Relaxed structures: BeZnS2

The crystal structure of BeZnS2 was changed from I-42d to Pmn21, P-4m2 or Pmc21. The composition was held, and the atoms and the lattice relaxed within each structure's symmetry.

BeZnS2 (I-42d), relaxed in SG4 (VASP):
{"group": "I-42d", "cell": {"a": 5.113, "c": 10.037}, "sites": [["Be", "4b", 0, 0, 0.5], ["S", "8d", 0.2144, 0.75, 0.625], ["Zn", "4a", 0, 0, 0]]}

BeZnS2 (Pmn21), relaxed in SG4 (VASP):
{"group": "Pmn2_1", "cell": {"a": 3.582, "b": 7.22, "c": 5.087}, "sites": [["Be", "2a", 0, 0.6146, 0.9977], ["S", "2a", 0, 0.3943, 0.7271], ["S", "2a", 0, 0.8585, 0.7801], ["Zn", "2a", 0, 0.1379, 0.9993]]}

BeZnS2 (P-4m2), relaxed in SG4 (VASP):
{"group": "P-4m2", "cell": {"a": 3.579, "c": 5.153}, "sites": [["Be", "1c", 0.5, 0.5, 0.5], ["S", "2g", 0, 0.5, 0.2788], ["Zn", "1a", 0, 0, 0]]}

BeZnS2 (Pmc21), relaxed in SG4 (VASP):
{"group": "Pmc2_1", "cell": {"a": 3.569, "b": 6.25, "c": 5.91}, "sites": [["Be", "2b", 0.5, 0.3396, 0.504], ["S", "2a", 0, 0.1835, 0.6092], ["S", "2b", 0.5, 0.3558, 0.1484], ["Zn", "2a", 0, 0.1721, 0.9996]]}
